Relaxed structures: ScBi2AlO6

In ScBi2AlO6, every Al atom was replaced by B, Ti, Fe or Ga. Each began in the structure of ScBi2AlO6, and the atoms and the lattice relaxed within its symmetry.

ScBi2TiO6 (R3), unstable to distortion according to a learned potential, relaxed in PBE (Quantum ESPRESSO):
{"group": "R3", "cell": {"a": 5.801, "c": 13.641}, "sites": [["Bi", "3a", 0, 0, 0.5007], ["Bi", "3a", 0, 0, 0.9736], ["O", "9b", 0.0009, 0.4228, 0.4563], ["O", "9b", 0.0984, 0.7389, 0.2889], ["Sc", "3a", 0, 0, 0.2148], ["Ti", "3a", 0, 0, 0.7321]]}

ScBi2GaO6 (R3), held on the lattice of ScBi2AlO6, relaxed in PBE (Quantum ESPRESSO):
{"group": "R3", "cell": {"a": 5.603, "c": 14.07}, "sites": [["Bi", "3a", 0, 0, 0.4978], ["Bi", "3a", 0, 0, 0.9981], ["Ga", "3a", 0, 0, 0.719], ["O", "9b", 0.0967, 0.3442, 0.7851], ["O", "9b", 0.1023, 0.7432, 0.2886], ["Sc", "3a", 0, 0, 0.2209]]}
